Crystal record: PtAuO2 (P2/m)

PtAuO2 was derived from PtAgO2 (P2/m) by replacing Ag by Au.

The geometry is from PBEsol (VASP, 520 eV cutoff) under symmetry constraints. Values from the machine-learned potential SevenNet-0, r2SCAN (VASP) and vdW-DF2 (VASP) follow a separate relaxation.

Computing times, on virtual CPUs of a shared Intel Xeon server
Method | k-points | One run
PBEsol (VASP) | 7×12×7 | 5.4 min on 1 CPU
vdW-DF2 (VASP) | 7×12×7 | 3.5 min on 2 CPUs
r2SCAN (VASP) | 7×12×7 | 1.9 min on 6 CPUs
HSE06 (VASP) | 4×7×4 | 32 min on 16 CPUs
SevenNet-0 | n/a | under 1 s on 1 CPU
One run is the wall time to compute the 8-atom cell from scratch, at fixed geometry with those k-points, plus any analysis of its bands, orbitals and charges, which differs between methods.

The cell's proportions changed by 36% as it relaxed. vdW-DF2 is the second nonlocal van der Waals functional, made for molecules. The density of states is a broadened average over interpolated bands, and can be 20% or more from the value at the Fermi level itself.

The crystal is monoclinic (P2/m). Its primitive cell in extended XYZ format, in Å:
8
Lattice="5.9284 0 0.8344 0 3.0874 0 -2.0646 0 5.8154" pbc="T T T"
O 0.915 0 2.553
O 2.948 0 4.097
O 0.814 1.544 4.973
O 3.05 1.544 1.676
Au 0 0 0
Au -1.032 0 2.908
Pt 2.964 0 0.417
Pt 1.932 1.544 3.325

Property | Method and value
Formation energy (eV/atom) | PBEsol gives −0.225, SevenNet-0 gives −0.222, vdW-DF2 gives −0.490
Volume per atom (Å³) | PBEsol gives 13.97, SevenNet-0 gives 14.61, r2SCAN gives 14.14, vdW-DF2 gives 16.02
Bulk modulus (GPa) | PBEsol gives 85, SevenNet-0 gives 78, vdW-DF2 gives 71
Density of states at E_F (states/eV per atom) | PBEsol gives 0.41, r2SCAN gives 0.34, vdW-DF2 gives 0.50
Shear modulus (GPa) | PBEsol gives 29, SevenNet-0 gives 22, vdW-DF2 gives 28
Debye temperature from elasticity (K) | PBEsol gives 212, SevenNet-0 gives 184, vdW-DF2 gives 210

It has no band gap in PBEsol, and the states at the Fermi level are mainly Pt d and O p. Local-orbital PBEsol in the program SIESTA has no result, as it relaxes the crystal to another structure.

At 0 K, SevenNet-0 finds it unstable, with imaginary vibration at the zone centre (down to 50i cm⁻¹).